Crystal record: CuTlF4 (R-3m)

This crystal was modelled from CuInF4 (R-3m; itself made from HgF2 by substitution) by replacing In by Tl.

How was it computed?
We optimised the atoms and lattice with plane-wave PBEsol in VASP, keeping the symmetry. For comparison we relaxed it with the machine-learned potential SevenNet-l3i5.

Computing times, on virtual CPUs of a shared server
Method | k-points | One run
PBEsol (VASP) | 11×11×11 | 3.9 min on 4 CPUs
revTPSS (VASP) | 11×11×11 | 15 min on 2 CPUs
SevenNet-l3i5 | n/a | 1 s on 1 CPU
One run is the wall time to compute the 6-atom cell from scratch, at fixed geometry with those k-points, plus any analysis of its bands, orbitals and charges, which differs between methods.

A machine-learned potential finds that this structure, once disturbed, distorts and gains at least 124 meV per atom. The density of states is a broadened average over interpolated bands, and can be 20% or more from the value at the Fermi level itself. PBEsol often misses the gap of magnetic compounds like this one. Bulk CuTlF4 was computed with parallel spins. At its relaxed geometry under PBEsol, one antiparallel start ends within 15 meV per magnetic atom, so the true order is left open.

Where are the atoms?
The crystal is trigonal (R-3m). Its primitive cell in POSCAR format:
CuTlF4
1.0
2.0111 3.4833 0
-2.0111 3.4833 0
0 -2.3222 5.5348
F Cu Tl
4 1 1
Direct
0.121 0.121 0.3629
0.3689 0.3689 0.1067
0.6311 0.6311 0.8933
0.879 0.879 0.6371
0 0 0
0.5 0.5 0.5

What does the calculation predict?
Property | PBEsol | SevenNet-l3i5
Formation energy (eV/atom) | −1.496 | −1.590
Spin moment per atom (μB) | 0.07 | n/a
Volume per atom (Å³) | 12.92 | 13.91
Bulk modulus (GPa) | n/a | 65
Density of states at E_F (states/eV per atom) | 0.62 | n/a

It has no band gap in PBEsol, and the states at the Fermi level are mainly Cu d.

What is known of its stability?
At 0 K, SevenNet-l3i5 finds it unstable, with imaginary vibration at the zone centre (down to 84i cm⁻¹).